Relaxed structures: ScCdInO4

One point defect at a time was put into ScCdInO4: Cd vacancy; Cd interstitial. The perfect cell has 28 atoms. Its lattice was held, and the atoms relaxed.

A neutral Cd vacancy in ScCdInO4 (R3m), 28-atom cell, spin-polarized, relaxed in PBEsol (VASP):
{"group": "R3m", "cell": {"a": 6.91, "c": 27.854}, "sites": [["Cd", "9b", 0.0037, 0.5019, 0.7751], ["In", "3a", 0, 0, 0.9946], ["In", "9b", 0.1675, 0.335, 0.3282], ["O", "3a", 0, 0, 0.1413], ["O", "3a", 0, 0, 0.2931], ["O", "3a", 0, 0, 0.6941], ["O", "3a", 0, 0, 0.8805], ["O", "9b", 0.0014, 0.5007, 0.6978], ["O", "9b", 0.0015, 0.5007, 0.8851], ["O", "9b", 0.0235, 0.5118, 0.1413], ["O", "9b", 0.1694, 0.3388, 0.6245], ["Sc", "3a", 0, 0, 0.2173], ["Sc", "9b", 0.0008, 0.5004, 0.2157]]}

A neutral Cd interstitial in ScCdInO4 (R3m), 28-atom cell, relaxed in PBEsol (VASP):
{"group": "R3m", "cell": {"a": 6.91, "c": 27.854}, "sites": [["Cd", "3a", 0, 0, 0.3936], ["Cd", "3a", 0, 0, 0.7721], ["Cd", "9b", 0.0172, 0.5086, 0.7815], ["In", "3a", 0, 0, 0.992], ["In", "9b", 0.1738, 0.3476, 0.3228], ["O", "3a", 0, 0, 0.1474], ["O", "3a", 0, 0, 0.2947], ["O", "3a", 0, 0, 0.695], ["O", "3a", 0, 0, 0.8872], ["O", "9b", 0.0004, 0.5002, 0.886], ["O", "9b", 0.0118, 0.5059, 0.6961], ["O", "9b", 0.1668, 0.3336, 0.6236], ["O", "9b", 0.173, 0.346, 0.4758], ["Sc", "3a", 0, 0, 0.2204], ["Sc", "9b", 0.1679, 0.3358, 0.548]]}
